Relaxed structures: Fe5Co4Pt

A uniaxial stress strained Fe5Co4Pt along [001]. Positive strain is tensile. Indices refer to the conventional cell of the ordered crystal (P4/mmm). The atoms and the rest of the lattice relaxed, so that the only stress is the imposed one.

Fe5Co4Pt (P4/mmm), +1.2% uniaxial strain along [001], spin-polarized, relaxed in PBEsol (VASP):
{"group": "P4/mmm", "cell": {"a": 2.739, "c": 15.29}, "sites": [["Co", "2h", 0.5, 0.5, 0.2184], ["Co", "2h", 0.5, 0.5, 0.4054], ["Fe", "1b", 0, 0, 0.5], ["Fe", "2g", 0, 0, 0.1193], ["Fe", "2g", 0, 0, 0.3107], ["Pt", "1c", 0.5, 0.5, 0]]}

Fe5Co4Pt (P4/mmm), +2.4% uniaxial strain along [001], spin-polarized, relaxed in PBEsol (VASP):
{"group": "P4/mmm", "cell": {"a": 2.725, "c": 15.471}, "sites": [["Co", "2h", 0.5, 0.5, 0.2187], ["Co", "2h", 0.5, 0.5, 0.4053], ["Fe", "1b", 0, 0, 0.5], ["Fe", "2g", 0, 0, 0.1192], ["Fe", "2g", 0, 0, 0.3107], ["Pt", "1c", 0.5, 0.5, 0]]}

Fe5Co4Pt (P4/mmm), +3.6% uniaxial strain along [001], spin-polarized, relaxed in PBEsol (VASP):
{"group": "P4/mmm", "cell": {"a": 2.712, "c": 15.653}, "sites": [["Co", "2h", 0.5, 0.5, 0.2188], ["Co", "2h", 0.5, 0.5, 0.4051], ["Fe", "1b", 0, 0, 0.5], ["Fe", "2g", 0, 0, 0.119], ["Fe", "2g", 0, 0, 0.3107], ["Pt", "1c", 0.5, 0.5, 0]]}

Fe5Co4Pt (P4/mmm), +3.6% uniaxial strain along [001], other dimensions held, spin-polarized, relaxed in PBEsol (VASP):
{"group": "P4/mmm", "cell": {"a": 2.752, "c": 15.653}, "sites": [["Co", "2h", 0.5, 0.5, 0.219], ["Co", "2h", 0.5, 0.5, 0.4055], ["Fe", "1b", 0, 0, 0.5], ["Fe", "2g", 0, 0, 0.1192], ["Fe", "2g", 0, 0, 0.3108], ["Pt", "1c", 0.5, 0.5, 0]]}
